Relaxed structures: YGe2TaO8

One point defect at a time was put into YGe2TaO8: O vacancy (site 1 of 2); Ge vacancy (site 2 of 2). The perfect cell has 36 atoms. Its lattice was held, and the atoms relaxed.

A neutral O vacancy (site 1 of 2) in YGe2TaO8 (I-4m2), 36-atom cell, relaxed in r2SCAN (VASP) (doubtful: the result may have an error that comes from the set-up or the analysis):
35
Lattice="0 6.7729 0 6.7729 0 0 -3.3864 -3.3864 -9.3391" pbc="T T T"
O -1.176 3.435 -9.093
O 1.176 3.435 -9.093
O -1.363 0.022 -8.222
O 1.363 0.022 -8.222
Ta 3.386 0.039 -7.78
Ge 0 3.386 -7.789
O 3.386 2.087 -7.373
O 3.386 -1.991 -7.327
O 0 -2.191 -6.519
O 0 2.211 -6.504
Y 0 0.014 -6.275
Ge 3.386 3.416 -6.23
O 2.189 0.101 -5.895
O 4.584 0.101 -5.895
O 2.041 3.374 -5.094
O 4.732 3.374 -5.094
Ta 0 3.383 -4.669
Ge 3.386 0.106 -4.625
O 0 -1.371 -4.254
O 0 1.35 -4.225
O 3.386 -1.193 -3.454
O 3.386 1.196 -3.212
Ge 0 -0.024 -3.124
Y 3.386 3.416 -3.137
O 1.199 3.386 -2.82
O 5.574 3.386 -2.82
O 1.347 -0.052 -1.99
O 5.426 -0.052 -1.99
Ta 3.386 -0.217 -1.54
Ge 0 3.403 -1.548
O 3.386 4.719 -1.141
O 0 2.2 -0.292
O 0 4.599 -0.283
Ge 3.386 3.059 -0.088
Y 0 0.016 -0.007

A neutral O vacancy (site 1 of 2) in YGe2TaO8 (I-4m2), 36-atom cell, relaxed in PBEsol (VASP) (doubtful: the result may have an error that comes from the set-up or the analysis):
35
Lattice="0 6.7623 0 6.7623 0 0 -3.3812 -3.3812 -9.3199" pbc="T T T"
O -1.176 3.436 -9.083
O 1.176 3.436 -9.083
O -1.358 0.012 -8.196
O 1.358 0.012 -8.196
Ta 3.381 0.037 -7.763
Ge 0 3.382 -7.772
O 3.381 2.087 -7.373
O 3.381 -1.991 -7.324
O 0 -2.19 -6.491
O 0 2.204 -6.483
Y 0 0.012 -6.264
Ge 3.381 3.41 -6.217
O 2.186 0.107 -5.897
O 4.577 0.107 -5.897
O 2.041 3.366 -5.07
O 4.722 3.366 -5.07
Ta 0 3.375 -4.658
Ge 3.381 0.115 -4.617
O 0 -1.366 -4.258
O 0 1.344 -4.232
O 3.381 -1.187 -3.444
O 3.381 1.199 -3.189
Ge 0 -0.024 -3.118
Y 3.381 3.417 -3.131
O 1.198 3.378 -2.824
O 5.565 3.378 -2.824
O 1.342 -0.049 -1.972
O 5.42 -0.049 -1.972
Ta 3.381 -0.209 -1.538
Ge 0 3.398 -1.543
O 3.381 4.706 -1.154
O 0 2.196 -0.28
O 0 4.593 -0.271
Ge 3.381 3.036 -0.091
Y 0 0.016 -0.007

A neutral Ge vacancy (site 2 of 2) in YGe2TaO8 (I-4m2), 36-atom cell, spin-polarized, relaxed in r2SCAN (VASP):
{"group": "I-4", "cell": {"a": 6.773, "c": 18.678}, "sites": [["Ge", "2d", 0, 0.5, 0.75], ["Ge", "4e", 0, 0, 0.1694], ["Ge", "4f", 0, 0.5, 0.0805], ["O", "8g", 0.0093, 0.7997, 0.2293], ["O", "8g", 0.0103, 0.8031, 0.8919], ["O", "8g", 0.0152, 0.6788, 0.6827], ["O", "8g", 0.0179, 0.6751, 0.3509], ["O", "8g", 0.0253, 0.7819, 0.558], ["O", "8g", 0.0471, 0.6734, 0.0127], ["Ta", "2c", 0, 0.5, 0.25], ["Ta", "4f", 0, 0.5, 0.5864], ["Y", "2a", 0, 0, 0], ["Y", "4e", 0, 0, 0.3412]]}

A neutral Ge vacancy (site 2 of 2) in YGe2TaO8 (I-4m2), 36-atom cell, spin-polarized, relaxed in PBEsol (VASP):
{"group": "I-4", "cell": {"a": 6.762, "c": 18.64}, "sites": [["Ge", "2d", 0, 0.5, 0.75], ["Ge", "4e", 0, 0, 0.17], ["Ge", "4f", 0, 0.5, 0.081], ["O", "8g", 0.0093, 0.8042, 0.8925], ["O", "8g", 0.0095, 0.7998, 0.2303], ["O", "8g", 0.0146, 0.6801, 0.6827], ["O", "8g", 0.0157, 0.7778, 0.5577], ["O", "8g", 0.0196, 0.675, 0.3502], ["O", "8g", 0.0475, 0.6742, 0.0128], ["Ta", "2c", 0, 0.5, 0.25], ["Ta", "4f", 0, 0.5, 0.5872], ["Y", "2a", 0, 0, 0], ["Y", "4e", 0, 0, 0.344]]}
